Relaxed structures: HgZn4S2Te3

Films of HgZn4S2Te3 with (010) faces were cut to different thicknesses. Each has the bulk's composition, and bare surfaces. Indices refer to the conventional cell of the ordered crystal (Cm). The in-plane lattice was held at the bulk's, and all atoms relaxed.

HgZn4S2Te3 (Cm), relaxed in HSE06:
{"group": "Cm", "cell": {"a": 13.983, "b": 4.193, "c": 10.287, "beta": 120.03}, "sites": [["Hg", "2a", 0.2137, 0, 0.3128], ["S", "2a", 0.3025, 0.5, 0.9665], ["S", "2a", 0.4077, 0, 0.3396], ["Te", "2a", 0.0882, 0.5, 0.128], ["Te", "2a", 0.2015, 0, 0.5735], ["Te", "2a", 0.496, 0.5, 0.7356], ["Zn", "2a", 0.1124, 0.5, 0.889], ["Zn", "2a", 0.3061, 0.5, 0.7391], ["Zn", "2a", 0.387, 0, 0.097], ["Zn", "2a", 0.4849, 0.5, 0.469]]}

The (010) surface of HgZn4S2Te3 (Cm), 4.1 Å film, relaxed in HSE06:
20
Lattice="12.5412 0.003 0 -2.7024 9.9273 0 0 0 15.0681" pbc="T T F"
Te 8.224 1.475 5.951
Te -1.582 9.599 6.102
Te 3.915 7.447 6.193
S 9.74 5.672 6.572
S 2.59 3.511 6.712
Zn 3.679 9.914 7.043
Zn 9.312 7.843 7.132
Hg 7.976 3.931 7.16
Zn 0.948 2.009 7.266
Zn 2.364 5.697 7.374
Zn 9.986 0.735 7.694
Zn 5.868 6.974 7.802
Zn 4.392 2.878 7.936
Hg 0.355 8.894 7.908
Zn -1.24 4.949 8.025
S 7.51 8.476 8.357
S 4.82 0.706 8.496
Te 11.537 2.485 8.876
Te 6.04 4.637 8.967
Te 0.602 6.437 9.118

The (010) surface of HgZn4S2Te3 (Cm), 4.1 Å film, relaxed in PBEsol:
20
Lattice="12.3929 0.0028 0 -2.6706 9.8056 0 0 0 15.0681" pbc="T T F"
Te 8.127 1.44 5.968
Te -1.577 9.482 6.101
Te 3.868 7.36 6.202
S 9.628 5.619 6.547
S 2.561 3.461 6.672
Zn 3.633 9.792 7.076
Hg 7.894 3.888 7.175
Zn 9.195 7.755 7.156
Zn 0.938 1.985 7.268
Zn 2.341 5.614 7.372
Zn 9.873 0.713 7.696
Zn 5.799 6.889 7.8
Zn 4.334 2.851 7.912
Hg 0.363 8.79 7.893
Zn -1.228 4.888 7.992
S 7.422 8.365 8.396
S 4.767 0.715 8.521
Te 11.4 2.459 8.866
Te 5.954 4.581 8.967
Te 0.595 6.341 9.1

The (010) surface of HgZn4S2Te3 (Cm), 4.1 Å film, relaxed in r2SCAN:
20
Lattice="12.4886 0.0148 0 -2.6817 9.8884 0 0 0 15.0681" pbc="T T F"
Te 8.187 1.461 5.945
Te -1.576 9.572 6.088
Te 3.897 7.422 6.211
S 9.713 5.676 6.569
S 2.583 3.499 6.72
Zn 9.285 7.832 7.132
Zn 3.674 9.881 7.057
Hg 7.947 3.918 7.17
Zn 0.951 2.002 7.268
Zn 2.36 5.67 7.388
Zn 9.946 0.734 7.68
Zn 5.854 6.953 7.8
Zn 4.382 2.88 7.937
Hg 0.362 8.855 7.898
Zn -1.229 4.929 8.011
S 7.487 8.45 8.348
S 4.81 0.724 8.499
Te 11.482 2.485 8.857
Te 6.009 4.635 8.98
Te 0.602 6.398 9.123

The (010) surface of HgZn4S2Te3 (Cm), 6.2 Å film, relaxed in HSE06:
30
Lattice="12.5412 0.003 0 -2.7024 9.9273 0 0 0 17.1361" pbc="T T F"
Te -1.491 9.521 6.096
Te 8.406 1.266 6.207
Te 4.212 7.466 6.244
S 9.797 5.74 6.533
S 2.815 3.375 6.556
Hg 8.123 3.91 6.768
Zn 0.985 2.056 6.879
Zn 2.505 5.614 6.884
Zn 9.202 7.898 6.97
Zn 3.59 9.881 6.975
S 4.771 0.646 8.568
Zn 9.612 0.814 8.568
Te 11.615 2.617 8.568
Zn 3.971 2.932 8.568
Te 6.077 4.573 8.568
Zn 10.833 5.229 8.568
Te 0.668 6.401 8.568
Zn 5.512 7.156 8.568
S 7.592 8.441 8.568
Hg -0.192 9.107 8.568
Zn 9.202 7.898 10.166
Zn 3.59 9.881 10.161
Zn 0.985 2.056 10.257
Zn 2.505 5.614 10.252
Hg 8.123 3.91 10.368
S 2.815 3.375 10.581
S 9.797 5.74 10.603
Te 8.406 1.266 10.929
Te 4.212 7.466 10.892
Te -1.491 9.521 11.04

The (010) surface of HgZn4S2Te3 (Cm), 6.2 Å film, relaxed in PBEsol:
30
Lattice="12.3929 0.0028 0 -2.6706 9.8056 0 0 0 17.1361" pbc="T T F"
Te -1.484 9.41 6.104
Te 8.314 1.227 6.227
Te 4.168 7.372 6.261
S 9.705 5.682 6.534
S 2.792 3.319 6.56
Hg 8.044 3.859 6.817
Zn 0.977 2.027 6.935
Zn 2.494 5.532 6.939
Zn 9.101 7.805 7.017
Zn 3.554 9.752 7.025
S 4.697 0.652 8.568
Zn 9.482 0.798 8.568
Te 11.45 2.594 8.568
Zn 3.904 2.902 8.568
Te 5.983 4.529 8.568
Zn 10.684 5.175 8.568
Te 0.649 6.323 8.568
Zn 5.432 7.088 8.568
S 7.484 8.337 8.568
Hg -0.204 9.017 8.568
Zn 9.101 7.805 10.119
Zn 3.554 9.752 10.111
Zn 0.977 2.027 10.201
Zn 2.494 5.532 10.198
Hg 8.044 3.859 10.319
S 2.792 3.319 10.576
S 9.705 5.682 10.602
Te 8.314 1.227 10.909
Te 4.168 7.372 10.875
Te -1.484 9.41 11.033

The (010) surface of HgZn4S2Te3 (Cm), 6.2 Å film, relaxed in r2SCAN:
30
Lattice="12.4886 0.0148 0 -2.6817 9.8884 0 0 0 17.1361" pbc="T T F"
Te -1.501 9.5 6.084
Te 8.376 1.246 6.214
Te 4.197 7.435 6.252
S 9.775 5.748 6.539
S 2.806 3.357 6.566
Hg 8.115 3.893 6.788
Zn 0.986 2.052 6.909
Zn 2.512 5.585 6.916
Zn 9.175 7.886 6.994
Zn 3.592 9.837 7.001
S 4.755 0.656 8.568
Zn 9.57 0.813 8.568
Te 11.554 2.626 8.568
Zn 3.957 2.923 8.568
Te 6.044 4.566 8.568
Zn 10.789 5.234 8.568
Te 0.67 6.381 8.568
Zn 5.489 7.137 8.568
S 7.56 8.414 8.568
Hg -0.217 9.093 8.568
Zn 9.175 7.886 10.142
Zn 3.592 9.837 10.135
Zn 0.986 2.052 10.227
Zn 2.512 5.585 10.22
Hg 8.115 3.893 10.348
S 2.806 3.357 10.57
S 9.775 5.748 10.597
Te 8.376 1.246 10.922
Te 4.197 7.435 10.884
Te -1.501 9.5 11.052

The (010) surface of HgZn4S2Te3 (Cm), 8.3 Å film, relaxed in HSE06:
40
Lattice="12.5412 0.003 0 -2.7024 9.9273 0 0 0 19.2042" pbc="T T F"
Te -1.548 9.522 5.965
Te 8.429 1.264 6.123
Te 4.163 7.491 6.194
S 2.849 3.368 6.56
S 9.799 5.715 6.573
Zn 1.043 2.019 6.911
Hg 8.137 3.863 6.862
Zn 2.546 5.597 6.965
Zn 9.27 7.879 7.072
Zn 3.674 9.902 7.083
Hg 0.016 9.047 8.215
Zn 9.747 0.78 8.376
Zn 5.6 7.161 8.385
Zn 4.001 2.928 8.528
Zn 10.878 5.142 8.525
S 4.813 0.673 8.619
Te 11.709 2.586 8.6
Te 6.103 4.575 8.613
Te 0.7 6.352 8.628
S 7.647 8.406 8.632
Te 8.322 1.39 10.576
S 2.727 3.44 10.572
S 9.733 5.638 10.585
Te 4.088 7.548 10.604
Te -1.518 9.537 10.591
Zn 5.959 0.177 10.679
Zn 8.92 7.893 10.676
Zn 0.681 2.196 10.82
Zn 2.126 5.742 10.828
Hg 7.638 4.085 10.989
Zn 4.35 2.914 12.132
Zn -1.246 4.937 12.121
Zn 10.168 0.635 12.239
Zn 5.963 6.984 12.294
Hg 0.516 8.826 12.342
S 4.88 0.75 12.632
S 7.768 8.333 12.644
Te 11.785 2.529 13.01
Te 0.807 6.226 13.081
Te 6.074 4.56 13.239

The (010) surface of HgZn4S2Te3 (Cm), 8.3 Å film, relaxed in PBEsol:
40
Lattice="12.3929 0.0028 0 -2.6706 9.8056 0 0 0 19.2042" pbc="T T F"
Te -1.546 9.408 5.984
Te 8.345 1.222 6.168
Te 4.114 7.398 6.224
S 2.831 3.309 6.571
S 9.7 5.66 6.579
Hg 8.061 3.811 6.921
Zn 1.042 1.985 6.965
Zn 2.535 5.51 7.018
Zn 9.168 7.789 7.127
Zn 3.643 9.771 7.15
Hg 0.009 8.953 8.231
Zn 9.629 0.764 8.408
Zn 5.521 7.092 8.404
Zn 3.938 2.896 8.545
Zn 10.734 5.085 8.53
S 4.753 0.676 8.644
Te 11.56 2.561 8.616
Te 6.011 4.531 8.626
Te 0.685 6.27 8.634
S 7.547 8.299 8.657
S 2.686 3.395 10.547
Te 8.216 1.368 10.57
S 9.614 5.581 10.56
Te 4.028 7.462 10.589
Te -1.521 9.432 10.578
Zn 5.873 0.181 10.674
Zn 8.799 7.8 10.659
Zn 0.66 2.187 10.8
Zn 2.097 5.665 10.796
Hg 7.541 4.052 10.973
Zn 4.307 2.885 12.077
Zn -1.218 4.867 12.054
Zn 10.067 0.608 12.186
Zn 5.903 6.889 12.239
Hg 0.53 8.712 12.283
S 4.838 0.755 12.625
S 7.692 8.213 12.633
Te 11.646 2.497 12.98
Te 0.813 6.123 13.036
Te 5.986 4.506 13.22

The (010) surface of HgZn4S2Te3 (Cm), 8.3 Å film, relaxed in r2SCAN:
40
Lattice="12.4886 0.0148 0 -2.6817 9.8884 0 0 0 19.2042" pbc="T T F"
Te -1.565 9.5 5.954
Te 8.407 1.242 6.14
Te 4.147 7.46 6.212
S 2.845 3.347 6.573
S 9.774 5.725 6.588
Zn 1.048 2.011 6.934
Hg 8.13 3.844 6.891
Zn 2.554 5.563 6.995
Zn 9.24 7.87 7.098
Zn 3.678 9.86 7.11
Hg 0.012 9.024 8.2
Zn 9.709 0.781 8.393
Zn 5.574 7.147 8.4
Zn 3.984 2.922 8.54
Zn 10.833 5.142 8.535
S 4.803 0.686 8.624
Te 11.655 2.594 8.597
Te 6.07 4.572 8.619
Te 0.703 6.324 8.628
S 7.616 8.378 8.644
Te 8.288 1.387 10.576
S 2.712 3.427 10.561
S 9.706 5.638 10.581
Te 4.07 7.53 10.608
Te -1.515 9.508 10.585
Zn 5.929 0.191 10.67
Zn 8.887 7.874 10.664
Zn 0.671 2.195 10.804
Zn 2.124 5.718 10.811
Hg 7.597 4.087 11.004
Zn 4.336 2.918 12.106
Zn -1.226 4.909 12.094
Zn 10.139 0.627 12.21
Zn 5.952 6.962 12.27
Hg 0.545 8.781 12.313
S 4.871 0.773 12.617
S 7.749 8.299 12.631
Te 11.732 2.523 12.993
Te 0.822 6.179 13.064
Te 6.02 4.563 13.25
